Relaxed structures: ZnIn2SnO6

In ZnIn2SnO6, one Sn atom in 7 was replaced by Ge, Sb or Bi. All runs used one cell of 70 atoms, in which the atoms and the lattice relaxed.

Ge substituting for Sn in ZnIn2SnO6 (R3), 1 in 7, relaxed in r2SCAN:
{"group": "R3", "cell": {"a": 14.236, "c": 14.285}, "sites": [["Ge", "3a", 0, 0, 0.4822], ["In", "3a", 0, 0, 0.2764], ["In", "3a", 0, 0, 0.7777], ["In", "9b", 0.0472, 0.2343, 0.4458], ["In", "9b", 0.0477, 0.2385, 0.9421], ["In", "9b", 0.142, 0.7136, 0.7794], ["In", "9b", 0.1471, 0.7139, 0.2732], ["O", "9b", 0.0167, 0.3473, 0.2196], ["O", "9b", 0.0182, 0.6771, 0.3872], ["O", "9b", 0.0343, 0.9144, 0.3905], ["O", "9b", 0.0369, 0.5745, 0.5518], ["O", "9b", 0.0405, 0.8875, 0.7204], ["O", "9b", 0.0447, 0.5562, 0.2191], ["O", "9b", 0.0602, 0.5818, 0.8866], ["O", "9b", 0.0653, 0.9147, 0.0548], ["O", "9b", 0.1281, 0.0323, 0.5453], ["O", "9b", 0.1316, 0.0501, 0.8849], ["O", "9b", 0.1336, 0.3895, 0.7219], ["O", "9b", 0.1352, 0.3636, 0.0545], ["O", "9b", 0.1576, 0.0592, 0.2197], ["O", "9b", 0.1597, 0.3905, 0.3863], ["Sn", "9b", 0.0478, 0.2386, 0.1541], ["Sn", "9b", 0.1431, 0.7149, 0.4861], ["Zn", "3a", 0, 0, 0.9985], ["Zn", "9b", 0.049, 0.2405, 0.667], ["Zn", "9b", 0.1429, 0.7134, 0.9994]]}

Ge substituting for Sn in ZnIn2SnO6 (R3), 1 in 7, relaxed in PBEsol:
{"group": "R3", "cell": {"a": 14.25, "c": 14.264}, "sites": [["Ge", "3a", 0, 0, 0.5176], ["In", "3a", 0, 0, 0.2229], ["In", "3a", 0, 0, 0.7242], ["In", "9b", 0.0469, 0.8086, 0.8878], ["In", "9b", 0.0472, 0.8138, 0.3939], ["In", "9b", 0.1426, 0.4282, 0.725], ["In", "9b", 0.1462, 0.4323, 0.2214], ["O", "9b", 0.0023, 0.3186, 0.4466], ["O", "9b", 0.0077, 0.6562, 0.9465], ["O", "9b", 0.0303, 0.4687, 0.2791], ["O", "9b", 0.0318, 0.1284, 0.4541], ["O", "9b", 0.0498, 0.1308, 0.1147], ["O", "9b", 0.056, 0.4668, 0.6118], ["O", "9b", 0.0572, 0.493, 0.9474], ["O", "9b", 0.06, 0.158, 0.7799], ["O", "9b", 0.12, 0.0858, 0.6098], ["O", "9b", 0.1285, 0.7592, 0.781], ["O", "9b", 0.1448, 0.7508, 0.4463], ["O", "9b", 0.1504, 0.0852, 0.9455], ["O", "9b", 0.1532, 0.1124, 0.2799], ["O", "9b", 0.1559, 0.7775, 0.1138], ["Sn", "9b", 0.0482, 0.8097, 0.1802], ["Sn", "9b", 0.1425, 0.4281, 0.5121], ["Zn", "3a", 0, 0, 0.0013], ["Zn", "9b", 0.0467, 0.8095, 0.6671], ["Zn", "9b", 0.1418, 0.4262, 0.9995]]}

Sb substituting for Sn in ZnIn2SnO6 (R3), 1 in 7, relaxed in r2SCAN:
{"group": "R3", "cell": {"a": 14.311, "c": 14.341}, "sites": [["In", "3a", 0, 0, 0.2702], ["In", "3a", 0, 0, 0.7784], ["In", "9b", 0.0473, 0.2377, 0.9423], ["In", "9b", 0.0484, 0.2403, 0.4451], ["In", "9b", 0.1423, 0.7134, 0.2752], ["In", "9b", 0.1424, 0.7139, 0.779], ["O", "9b", 0.0152, 0.3457, 0.2194], ["O", "9b", 0.0177, 0.6771, 0.388], ["O", "9b", 0.0365, 0.5741, 0.5522], ["O", "9b", 0.0379, 0.9149, 0.3882], ["O", "9b", 0.0403, 0.8873, 0.7205], ["O", "9b", 0.0447, 0.5563, 0.2184], ["O", "9b", 0.0621, 0.583, 0.8865], ["O", "9b", 0.0653, 0.9149, 0.055], ["O", "9b", 0.1313, 0.0502, 0.8852], ["O", "9b", 0.1335, 0.3896, 0.7217], ["O", "9b", 0.1351, 0.3634, 0.0547], ["O", "9b", 0.1355, 0.0344, 0.5481], ["O", "9b", 0.1581, 0.0596, 0.2195], ["O", "9b", 0.1613, 0.3923, 0.3865], ["Sb", "3a", 0, 0, 0.4822], ["Sn", "9b", 0.0479, 0.2384, 0.1541], ["Sn", "9b", 0.143, 0.714, 0.4869], ["Zn", "3a", 0, 0, 0.9982], ["Zn", "9b", 0.0493, 0.2404, 0.6674], ["Zn", "9b", 0.1427, 0.7153, 0.9977]]}

Sb substituting for Sn in ZnIn2SnO6 (R3), 1 in 7, relaxed in PBEsol:
{"group": "R3", "cell": {"a": 14.324, "c": 14.317}, "sites": [["In", "3a", 0, 0, 0.2696], ["In", "3a", 0, 0, 0.7779], ["In", "9b", 0.0473, 0.2377, 0.9419], ["In", "9b", 0.0485, 0.2403, 0.4445], ["In", "9b", 0.1423, 0.7134, 0.2748], ["In", "9b", 0.1424, 0.7139, 0.7784], ["O", "9b", 0.0157, 0.3466, 0.2199], ["O", "9b", 0.0177, 0.6772, 0.3877], ["O", "9b", 0.0357, 0.5737, 0.5526], ["O", "9b", 0.0379, 0.9145, 0.3877], ["O", "9b", 0.0405, 0.8874, 0.7201], ["O", "9b", 0.0451, 0.5559, 0.2188], ["O", "9b", 0.0625, 0.5838, 0.887], ["O", "9b", 0.0653, 0.9151, 0.0548], ["O", "9b", 0.1304, 0.0498, 0.8857], ["O", "9b", 0.1333, 0.3894, 0.7214], ["O", "9b", 0.1353, 0.3635, 0.0544], ["O", "9b", 0.1359, 0.0339, 0.5486], ["O", "9b", 0.1586, 0.0604, 0.22], ["O", "9b", 0.1613, 0.3925, 0.3861], ["Sb", "3a", 0, 0, 0.4824], ["Sn", "9b", 0.0479, 0.2384, 0.1545], ["Sn", "9b", 0.143, 0.7139, 0.4873], ["Zn", "3a", 0, 0, 0.9984], ["Zn", "9b", 0.0493, 0.2403, 0.6674], ["Zn", "9b", 0.1427, 0.7153, 0.9978]]}

Bi substituting for Sn in ZnIn2SnO6 (R3), 1 in 7, spin-polarized, relaxed in r2SCAN:
{"group": "R3", "cell": {"a": 14.334, "c": 14.366}, "sites": [["Bi", "3a", 0, 0, 0.5056], ["In", "3a", 0, 0, 0.2201], ["In", "3a", 0, 0, 0.7245], ["In", "9b", 0.0477, 0.81, 0.888], ["In", "9b", 0.0477, 0.8053, 0.39], ["In", "9b", 0.1403, 0.4259, 0.2218], ["In", "9b", 0.1438, 0.4293, 0.725], ["O", "9b", 0.0024, 0.3249, 0.4496], ["O", "9b", 0.0071, 0.657, 0.9454], ["O", "9b", 0.0293, 0.4679, 0.2795], ["O", "9b", 0.0358, 0.1531, 0.4444], ["O", "9b", 0.0508, 0.1315, 0.1147], ["O", "9b", 0.0554, 0.4667, 0.6134], ["O", "9b", 0.0577, 0.4946, 0.9448], ["O", "9b", 0.0589, 0.1565, 0.782], ["O", "9b", 0.1284, 0.7589, 0.7816], ["O", "9b", 0.1285, 0.0881, 0.6151], ["O", "9b", 0.1466, 0.7499, 0.4488], ["O", "9b", 0.1505, 0.0852, 0.9462], ["O", "9b", 0.1522, 0.1131, 0.2796], ["O", "9b", 0.1535, 0.7749, 0.1154], ["Sn", "9b", 0.0474, 0.8094, 0.1797], ["Sn", "9b", 0.143, 0.4292, 0.5138], ["Zn", "3a", 0, 0, 0.0007], ["Zn", "9b", 0.0489, 0.8104, 0.6685], ["Zn", "9b", 0.1426, 0.4287, 0.001]]}

Bi substituting for Sn in ZnIn2SnO6 (R3), 1 in 7, spin-polarized, relaxed in PBEsol:
{"group": "R3", "cell": {"a": 14.346, "c": 14.341}, "sites": [["Bi", "3a", 0, 0, 0.5062], ["In", "3a", 0, 0, 0.2207], ["In", "3a", 0, 0, 0.7254], ["In", "9b", 0.0477, 0.8056, 0.3903], ["In", "9b", 0.0477, 0.81, 0.8887], ["In", "9b", 0.1404, 0.4259, 0.2224], ["In", "9b", 0.1437, 0.4292, 0.7253], ["O", "9b", 0.0021, 0.3237, 0.4489], ["O", "9b", 0.0069, 0.6568, 0.9456], ["O", "9b", 0.0295, 0.4682, 0.2797], ["O", "9b", 0.035, 0.1523, 0.4439], ["O", "9b", 0.0505, 0.1307, 0.1141], ["O", "9b", 0.0551, 0.4664, 0.6136], ["O", "9b", 0.0581, 0.4945, 0.9451], ["O", "9b", 0.0597, 0.1571, 0.7816], ["O", "9b", 0.128, 0.7594, 0.7811], ["O", "9b", 0.1285, 0.0883, 0.6155], ["O", "9b", 0.1462, 0.7491, 0.4483], ["O", "9b", 0.1503, 0.0851, 0.9465], ["O", "9b", 0.1525, 0.113, 0.2797], ["O", "9b", 0.1544, 0.7754, 0.1149], ["Sn", "9b", 0.0473, 0.8094, 0.1792], ["Sn", "9b", 0.143, 0.4291, 0.5134], ["Zn", "3a", 0, 0, 0.001], ["Zn", "9b", 0.0488, 0.8102, 0.6687], ["Zn", "9b", 0.1426, 0.4286, 0.001]]}
